Tetragonal TiCoZn2 from first principles

This crystal was modelled from TiNiZn2 (P4/mmm; itself made from NiZn by substitution) by replacing Ni by Co.

Method
VASP relaxed the cell in PBEsol, with PBE PAW potentials (Ti_sv, Co, Zn), a 450 eV cutoff, Gaussian smearing of 0.1 eV. A copy was also relaxed with the machine-learned potential SevenNet-0.

Computing times, on virtual CPUs of a shared server
Method | k-points | One run
PBEsol (VASP) | 14×14×6 | 72 s on 1 CPU
SevenNet-0 | n/a | under 1 s on 1 CPU
One run is the wall time to compute the 4-atom cell from scratch, at fixed geometry with those k-points, plus any analysis of its bands, orbitals and charges, which differs between methods.

A machine-learned potential finds that this structure, once disturbed, distorts and gains at least 55 meV per atom. The density of states is a broadened average over interpolated bands, and can be 20% or more from the value at the Fermi level itself. The properties listed below are for a state with no moment on Co. The Fermi velocity is from interpolated bands, which at times puts it 10 to 20% too low.

Structure
The crystal is tetragonal (P4/mmm). Its primitive cell in POSCAR format:
TiCoZn2
1.0
2.822 0 0
0 2.822 0
0 0 6.5471
Ti Co Zn
1 1 2
Direct
0 0 0
0 0 0.5
0.5 0.5 0.2842
0.5 0.5 0.7158

Properties
Property | Method and value
Formation energy (eV/atom) | PBEsol gives −0.099, SevenNet-0 gives −0.158
Volume per atom (Å³) | PBEsol gives 13.04, SevenNet-0 gives 13.42
Bulk modulus (GPa) | SevenNet-0 gives 143
Density of states at E_F (states/eV per atom) | PBEsol gives 0.93
Mean Fermi velocity (10⁵ m/s) | PBEsol gives 2.9

It has no band gap in PBEsol, and the states at the Fermi level are mainly Co d and Ti d.

Stability
At 0 K, SevenNet-0 finds no imaginary vibration in a supercell of 16 atoms.